Relaxed structures: ZrAuCu4

One point defect at a time was put into ZrAuCu4: Cu vacancy; Zr vacancy; Cu-on-Au antisite. The perfect cell has 24 atoms. Its lattice was held, and the atoms relaxed.

ZrAuCu4 (F-43m), relaxed in r2SCAN+SOC:
{"group": "F-43m", "cell": {"a": 6.914}, "sites": [["Au", "4c", 0.25, 0.25, 0.25], ["Cu", "16e", 0.1246, 0.1246, 0.6246], ["Zr", "4a", 0, 0, 0]]}

A neutral Cu vacancy in ZrAuCu4 (F-43m), 24-atom cell, relaxed in r2SCAN:
{"group": "R3m", "cell": {"a": 9.786, "c": 11.985}, "sites": [["Au", "3a", 0, 0, 0.2507], ["Au", "9b", 0.0019, 0.501, 0.2502], ["Cu", "9b", 0.0826, 0.1653, 0.7864], ["Cu", "9b", 0.1642, 0.0821, 0.4647], ["Cu", "9b", 0.167, 0.334, 0.9578], ["Cu", "18c", 0.0831, 0.4158, 0.7913], ["Zr", "3a", 0, 0, 0.9976], ["Zr", "9b", 0.0021, 0.5011, 0.0007]]}

A neutral Cu vacancy in ZrAuCu4 (F-43m), 24-atom cell, relaxed in PBEsol:
{"group": "R3m", "cell": {"a": 9.73, "c": 11.916}, "sites": [["Au", "3a", 0, 0, 0.2509], ["Au", "9b", 0.001, 0.5005, 0.2501], ["Cu", "9b", 0.0826, 0.1653, 0.7855], ["Cu", "9b", 0.1643, 0.0822, 0.4654], ["Cu", "9b", 0.167, 0.334, 0.9578], ["Cu", "18c", 0.083, 0.4158, 0.7913], ["Zr", "3a", 0, 0, 0.9976], ["Zr", "9b", 0.0024, 0.5012, 0.0008]]}

A neutral Cu vacancy in ZrAuCu4 (F-43m), 24-atom cell, relaxed in r2SCAN+SOC:
{"group": "R3m", "cell": {"a": 9.778, "c": 11.976}, "sites": [["Au", "3a", 0, 0, 0.2508], ["Au", "9b", 0.0016, 0.5008, 0.2501], ["Cu", "9b", 0.0827, 0.1653, 0.7862], ["Cu", "9b", 0.1642, 0.0821, 0.4649], ["Cu", "9b", 0.167, 0.3341, 0.9578], ["Cu", "18c", 0.0831, 0.4158, 0.7913], ["Zr", "3a", 0, 0, 0.9976], ["Zr", "9b", 0.0021, 0.501, 0.0007]]}

A neutral Zr vacancy in ZrAuCu4 (F-43m), 24-atom cell, relaxed in r2SCAN:
{"group": "P-43m", "cell": {"a": 6.919}, "sites": [["Au", "4e", 0.2526, 0.2526, 0.2526], ["Cu", "4e", 0.3745, 0.3745, 0.6255], ["Cu", "12i", 0.123, 0.123, 0.6274], ["Zr", "3c", 0, 0.5, 0.5]]}

A neutral Zr vacancy in ZrAuCu4 (F-43m), 24-atom cell, relaxed in PBEsol:
{"group": "P-43m", "cell": {"a": 6.88}, "sites": [["Au", "4e", 0.2525, 0.2525, 0.2525], ["Cu", "4e", 0.3745, 0.3745, 0.6255], ["Cu", "12i", 0.123, 0.123, 0.6273], ["Zr", "3c", 0, 0.5, 0.5]]}

A neutral Zr vacancy in ZrAuCu4 (F-43m), 24-atom cell, relaxed in r2SCAN+SOC:
{"group": "P-43m", "cell": {"a": 6.914}, "sites": [["Au", "4e", 0.2532, 0.2532, 0.2532], ["Cu", "4e", 0.3744, 0.3744, 0.6256], ["Cu", "12i", 0.1228, 0.1228, 0.6277], ["Zr", "3c", 0, 0.5, 0.5]]}

A neutral Cu-on-Au antisite in ZrAuCu4 (F-43m), 24-atom cell, relaxed in r2SCAN:
{"group": "P-43m", "cell": {"a": 6.919}, "sites": [["Au", "3c", 0, 0.5, 0.5], ["Cu", "1a", 0, 0, 0], ["Cu", "4e", 0.3743, 0.3743, 0.3743], ["Cu", "12i", 0.1239, 0.1239, 0.3717], ["Zr", "4e", 0.2487, 0.2487, 0.7513]]}

A neutral Cu-on-Au antisite in ZrAuCu4 (F-43m), 24-atom cell, relaxed in PBEsol:
{"group": "P-43m", "cell": {"a": 6.88}, "sites": [["Au", "3c", 0, 0.5, 0.5], ["Cu", "1a", 0, 0, 0], ["Cu", "4e", 0.3743, 0.3743, 0.3743], ["Cu", "12i", 0.124, 0.124, 0.3719], ["Zr", "4e", 0.2487, 0.2487, 0.7513]]}

A neutral Cu-on-Au antisite in ZrAuCu4 (F-43m), 24-atom cell, relaxed in r2SCAN+SOC:
{"group": "P-43m", "cell": {"a": 6.914}, "sites": [["Au", "3c", 0, 0.5, 0.5], ["Cu", "1a", 0, 0, 0], ["Cu", "4e", 0.3742, 0.3742, 0.3742], ["Cu", "12i", 0.124, 0.124, 0.3718], ["Zr", "4e", 0.2488, 0.2488, 0.7512]]}
